Relaxed structures: Ta6O

One point defect at a time was put into Ta6O: O vacancy; N interstitial. The perfect cell has 28 atoms. Its lattice was held, and the atoms relaxed.

Ta6O (C2/m), relaxed in PBEsol (VASP):
{"group": "C2/m", "cell": {"a": 4.849, "b": 9.591, "c": 4.845, "beta": 96.02}, "sites": [["O", "2a", 0, 0, 0], ["Ta", "4i", 0.2122, 0.5, 0.282], ["Ta", "8j", 0.2394, 0.1674, 0.2453]]}

A neutral O vacancy in Ta6O (C2/m), 28-atom cell, relaxed in PBEsol (VASP):
{"group": "C2/m", "cell": {"a": 11.281, "b": 9.591, "c": 9.698, "beta": 121.33}, "sites": [["O", "2c", 0, 0, 0.5], ["O", "4i", 0.0017, 0.5, 0.7508], ["Ta", "4i", 0.1212, 0, 0.9375], ["Ta", "4i", 0.1407, 0.5, 0.1753], ["Ta", "4i", 0.1427, 0.5, 0.676], ["Ta", "4i", 0.1437, 0, 0.4274], ["Ta", "8j", 0.121, 0.3328, 0.4289], ["Ta", "8j", 0.1211, 0.1653, 0.6844], ["Ta", "8j", 0.1254, 0.171, 0.1835], ["Ta", "8j", 0.1266, 0.3341, 0.9327]]}

A neutral N interstitial in Ta6O (C2/m), 28-atom cell, relaxed in PBEsol (VASP):
{"group": "C2", "cell": {"a": 11.281, "b": 9.591, "c": 9.698, "beta": 121.33}, "sites": [["N", "2b", 0, 0.6629, 0.5], ["O", "2a", 0, 0.0013, 0], ["O", "2b", 0, 0.9952, 0.5], ["O", "4c", 0.0008, 0.4983, 0.2483], ["Ta", "4c", 0.1212, 0.6667, 0.9318], ["Ta", "4c", 0.1213, 0.1659, 0.1814], ["Ta", "4c", 0.1214, 0.3316, 0.4306], ["Ta", "4c", 0.123, 0.8263, 0.681], ["Ta", "4c", 0.1231, 0.1647, 0.6808], ["Ta", "4c", 0.1236, 0.3297, 0.931], ["Ta", "4c", 0.1258, 0.833, 0.1778], ["Ta", "4c", 0.1368, 0.5049, 0.6732], ["Ta", "4c", 0.1373, 0.6647, 0.4199], ["Ta", "4c", 0.1381, 0.9941, 0.4231], ["Ta", "4c", 0.1403, 0.495, 0.1723], ["Ta", "4c", 0.1417, 0.9984, 0.9281]]}
